Relaxed structures: Ni2Cl3Br

Sheets with different numbers of (001) layers were taken from layered Ni2Cl3Br, stacked as in the bulk. Indices refer to the conventional cell of the ordered crystal (C2/m). On the hexagonal axes of the simpler crystal in which Cl and Br aren't told apart, (001) is of the type {0001}. Each sheet stands free in vacuum, and its atoms and in-plane lattice relaxed.

A sheet of Ni2Cl3Br (C2/m), 1 layer, spin-polarized, relaxed in rev-vdW-DF2 (VASP):
12
Lattice="6.9792 -0.0031 0 -3.4868 6.0458 0 0 0 15.9677" pbc="T T F"
Br -1.743 5.038 6.47
Cl -0.008 2.01 6.7
Cl 3.499 2.008 6.7
Cl 1.747 5.046 6.7
Ni 0 0 7.984
Ni 3.49 -0.002 7.984
Ni -1.743 3.023 7.984
Ni 1.746 3.021 7.984
Cl 1.745 0.996 9.268
Cl -0.007 4.035 9.268
Cl 3.5 4.033 9.268
Br 5.235 1.005 9.498

A sheet of Ni2Cl3Br (C2/m), 2 layers, spin-polarized, relaxed in rev-vdW-DF2 (VASP):
24
Lattice="6.9793 -0.002 0 -3.486 6.0464 0 0 0 21.7936" pbc="T T F"
Br -1.734 5.034 6.437
Cl 0.003 2.007 6.668
Cl 3.505 2.006 6.664
Cl 1.755 5.04 6.668
Ni -1.735 3.022 7.948
Ni 0.009 6.039 7.948
Ni 1.754 3.018 7.955
Ni -3.477 6.041 7.95
Cl 1.756 0.993 9.238
Cl 0.001 4.031 9.247
Cl 3.509 4.027 9.238
Br 5.236 1.005 9.443
Br -3.353 5.969 12.351
Cl 1.882 2.944 12.547
Cl -1.626 2.948 12.556
Cl 0.128 5.981 12.556
Ni 1.874 0.936 13.845
Ni 5.361 0.933 13.843
Ni 0.129 3.957 13.838
Ni 3.618 3.953 13.845
Cl 0.128 1.935 15.126
Cl -1.621 4.969 15.13
Cl 1.881 4.967 15.126
Br 3.618 1.941 15.356
